Relaxed structures: HgMg5S3Se3

In HgMg5S3Se3, every Mg atom was replaced by Be or Cd. Each began in the structure of HgMg5S3Se3, and the atoms and the lattice relaxed within its symmetry.

HgMg5S3Se3 (P3m1), relaxed in r2SCAN (our DFT code):
{"group": "P3m1", "cell": {"a": 4.138, "c": 20.232}, "sites": [["Hg", "1a", 0, 0, 0.3388], ["Mg", "1a", 0, 0, 0.8295], ["Mg", "1b", "1/3", "2/3", 0.0012], ["Mg", "1b", "1/3", "2/3", 0.4999], ["Mg", "1c", "2/3", "1/3", 0.1726], ["Mg", "1c", "2/3", "1/3", 0.6578], ["S", "1a", 0, 0, 0.4654], ["S", "1b", "1/3", "2/3", 0.6212], ["S", "1c", "2/3", "1/3", 0.2935], ["Se", "1a", 0, 0, 0.9567], ["Se", "1b", "1/3", "2/3", 0.1285], ["Se", "1c", "2/3", "1/3", 0.785]]}

HgMg5S3Se3 (P3m1), relaxed in SCAN (VASP):
{"group": "P3m1", "cell": {"a": 4.124, "c": 20.146}, "sites": [["Hg", "1a", 0, 0, 0.3385], ["Mg", "1a", 0, 0, 0.8298], ["Mg", "1b", "1/3", "2/3", 0.0017], ["Mg", "1b", "1/3", "2/3", 0.4993], ["Mg", "1c", "2/3", "1/3", 0.1725], ["Mg", "1c", "2/3", "1/3", 0.6575], ["S", "1a", 0, 0, 0.4652], ["S", "1b", "1/3", "2/3", 0.6208], ["S", "1c", "2/3", "1/3", 0.2934], ["Se", "1a", 0, 0, 0.9573], ["Se", "1b", "1/3", "2/3", 0.1289], ["Se", "1c", "2/3", "1/3", 0.785]]}

HgMg5S3Se3 (P3m1), relaxed in SCAN+rVV10 (VASP):
{"group": "P3m1", "cell": {"a": 4.116, "c": 20.104}, "sites": [["Hg", "1a", 0, 0, 0.3386], ["Mg", "1a", 0, 0, 0.8297], ["Mg", "1b", "1/3", "2/3", 0.0018], ["Mg", "1b", "1/3", "2/3", 0.4991], ["Mg", "1c", "2/3", "1/3", 0.1727], ["Mg", "1c", "2/3", "1/3", 0.6573], ["S", "1a", 0, 0, 0.4653], ["S", "1b", "1/3", "2/3", 0.6208], ["S", "1c", "2/3", "1/3", 0.2935], ["Se", "1a", 0, 0, 0.9573], ["Se", "1b", "1/3", "2/3", 0.129], ["Se", "1c", "2/3", "1/3", 0.7849]]}

HgMg5S3Se3 (P3m1), relaxed in PBE0 (VASP):
{"group": "P3m1", "cell": {"a": 4.132, "c": 20.231}, "sites": [["Hg", "1a", 0, 0, 0.3387], ["Mg", "1a", 0, 0, 0.8295], ["Mg", "1b", "1/3", "2/3", 0.0012], ["Mg", "1b", "1/3", "2/3", 0.5001], ["Mg", "1c", "2/3", "1/3", 0.1727], ["Mg", "1c", "2/3", "1/3", 0.6577], ["S", "1a", 0, 0, 0.4652], ["S", "1b", "1/3", "2/3", 0.6212], ["S", "1c", "2/3", "1/3", 0.2936], ["Se", "1a", 0, 0, 0.9566], ["Se", "1b", "1/3", "2/3", 0.1284], ["Se", "1c", "2/3", "1/3", 0.7849]]}

HgBe5S3Se3 (P3m1), relaxed in r2SCAN (our DFT code):
{"group": "P3m1", "cell": {"a": 3.644, "c": 18.244}, "sites": [["Be", "1a", 0, 0, 0.8306], ["Be", "1b", "1/3", "2/3", 0.5163], ["Be", "1b", "1/3", "2/3", 0.9938], ["Be", "1c", "2/3", "1/3", 0.1572], ["Be", "1c", "2/3", "1/3", 0.6671], ["Hg", "1a", 0, 0, 0.3454], ["S", "1a", 0, 0, 0.4813], ["S", "1b", "1/3", "2/3", 0.6313], ["S", "1c", "2/3", "1/3", 0.2706], ["Se", "1a", 0, 0, 0.9521], ["Se", "1b", "1/3", "2/3", 0.1154], ["Se", "1c", "2/3", "1/3", 0.7889]]}

HgBe5S3Se3 (P3m1), relaxed in SCAN+rVV10 (VASP):
{"group": "P3m1", "cell": {"a": 3.631, "c": 18.165}, "sites": [["Be", "1a", 0, 0, 0.8306], ["Be", "1b", "1/3", "2/3", 0.5158], ["Be", "1b", "1/3", "2/3", 0.994], ["Be", "1c", "2/3", "1/3", 0.1573], ["Be", "1c", "2/3", "1/3", 0.6666], ["Hg", "1a", 0, 0, 0.3458], ["S", "1a", 0, 0, 0.4813], ["S", "1b", "1/3", "2/3", 0.631], ["S", "1c", "2/3", "1/3", 0.2711], ["Se", "1a", 0, 0, 0.9523], ["Se", "1b", "1/3", "2/3", 0.1156], ["Se", "1c", "2/3", "1/3", 0.7886]]}

HgCd5S3Se3 (P3m1), relaxed in r2SCAN (our DFT code):
{"group": "P3m1", "cell": {"a": 4.252, "c": 20.833}, "sites": [["Cd", "1a", 0, 0, 0.8301], ["Cd", "1b", "1/3", "2/3", 0.0031], ["Cd", "1b", "1/3", "2/3", 0.4971], ["Cd", "1c", "2/3", "1/3", 0.1758], ["Cd", "1c", "2/3", "1/3", 0.6569], ["Hg", "1a", 0, 0, 0.3369], ["S", "1a", 0, 0, 0.4604], ["S", "1b", "1/3", "2/3", 0.6197], ["S", "1c", "2/3", "1/3", 0.2979], ["Se", "1a", 0, 0, 0.9573], ["Se", "1b", "1/3", "2/3", 0.1303], ["Se", "1c", "2/3", "1/3", 0.7845]]}

HgCd5S3Se3 (P3m1), relaxed in SCAN (VASP):
{"group": "P3m1", "cell": {"a": 4.246, "c": 20.749}, "sites": [["Cd", "1a", 0, 0, 0.8297], ["Cd", "1b", "1/3", "2/3", 0.0035], ["Cd", "1b", "1/3", "2/3", 0.4961], ["Cd", "1c", "2/3", "1/3", 0.1768], ["Cd", "1c", "2/3", "1/3", 0.6558], ["Hg", "1a", 0, 0, 0.3372], ["S", "1a", 0, 0, 0.4605], ["S", "1b", "1/3", "2/3", 0.6188], ["S", "1c", "2/3", "1/3", 0.2993], ["Se", "1a", 0, 0, 0.9574], ["Se", "1b", "1/3", "2/3", 0.1311], ["Se", "1c", "2/3", "1/3", 0.7838]]}

HgCd5S3Se3 (P3m1), relaxed in SCAN+rVV10 (VASP):
{"group": "P3m1", "cell": {"a": 4.228, "c": 20.716}, "sites": [["Cd", "1a", 0, 0, 0.8301], ["Cd", "1b", "1/3", "2/3", 0.0037], ["Cd", "1b", "1/3", "2/3", 0.4966], ["Cd", "1c", "2/3", "1/3", 0.1764], ["Cd", "1c", "2/3", "1/3", 0.6569], ["Hg", "1a", 0, 0, 0.3364], ["S", "1a", 0, 0, 0.46], ["S", "1b", "1/3", "2/3", 0.6193], ["S", "1c", "2/3", "1/3", 0.2983], ["Se", "1a", 0, 0, 0.9574], ["Se", "1b", "1/3", "2/3", 0.1308], ["Se", "1c", "2/3", "1/3", 0.7843]]}

HgCd5S3Se3 (P3m1), relaxed in PBE0 (VASP):
{"group": "P3m1", "cell": {"a": 4.252, "c": 20.882}, "sites": [["Cd", "1a", 0, 0, 0.8303], ["Cd", "1b", "1/3", "2/3", 0.0031], ["Cd", "1b", "1/3", "2/3", 0.4972], ["Cd", "1c", "2/3", "1/3", 0.1758], ["Cd", "1c", "2/3", "1/3", 0.6572], ["Hg", "1a", 0, 0, 0.3368], ["S", "1a", 0, 0, 0.4599], ["S", "1b", "1/3", "2/3", 0.6196], ["S", "1c", "2/3", "1/3", 0.2979], ["Se", "1a", 0, 0, 0.9574], ["Se", "1b", "1/3", "2/3", 0.1302], ["Se", "1c", "2/3", "1/3", 0.7846]]}
